Relaxed structures: Fe5Ga2Si

Biaxial strain was applied to Fe5Ga2Si in the (001) plane. Positive strain is tensile. Indices refer to the conventional cell of the ordered crystal (I4/mmm). The atoms and the rest of the lattice relaxed, so that the only stress is the imposed one.

Fe5Ga2Si (I4/mmm), -1.5% biaxial strain in the (001) plane, spin-polarized, relaxed in PBEsol (VASP):
{"group": "I4/mmm", "cell": {"a": 3.875, "c": 11.484}, "sites": [["Fe", "2a", 0, 0, 0], ["Fe", "8g", 0, 0.5, 0.1171], ["Ga", "4e", 0, 0, 0.248], ["Si", "2b", 0, 0, 0.5]]}

Fe5Ga2Si (I4/mmm), -0.75% biaxial strain in the (001) plane, spin-polarized, relaxed in PBEsol (VASP):
{"group": "I4/mmm", "cell": {"a": 3.904, "c": 11.383}, "sites": [["Fe", "2a", 0, 0, 0], ["Fe", "8g", 0, 0.5, 0.1173], ["Ga", "4e", 0, 0, 0.2478], ["Si", "2b", 0, 0, 0.5]]}

Fe5Ga2Si (I4/mmm), +0.75% biaxial strain in the (001) plane, spin-polarized, relaxed in PBEsol (VASP):
{"group": "I4/mmm", "cell": {"a": 3.963, "c": 11.205}, "sites": [["Fe", "2a", 0, 0, 0], ["Fe", "8g", 0, 0.5, 0.1177], ["Ga", "4e", 0, 0, 0.2475], ["Si", "2b", 0, 0, 0.5]]}

Fe5Ga2Si (I4/mmm), +1.5% biaxial strain in the (001) plane, spin-polarized, relaxed in PBEsol (VASP):
{"group": "I4/mmm", "cell": {"a": 3.993, "c": 11.125}, "sites": [["Fe", "2a", 0, 0, 0], ["Fe", "8g", 0, 0.5, 0.118], ["Ga", "4e", 0, 0, 0.2473], ["Si", "2b", 0, 0, 0.5]]}

Fe5Ga2Si (I4/mmm), +1.5% biaxial strain in the (001) plane, other dimensions held, spin-polarized, relaxed in PBEsol (VASP):
{"group": "I4/mmm", "cell": {"a": 3.993, "c": 11.291}, "sites": [["Fe", "2a", 0, 0, 0], ["Fe", "8g", 0, 0.5, 0.1174], ["Ga", "4e", 0, 0, 0.2472], ["Si", "2b", 0, 0, 0.5]]}
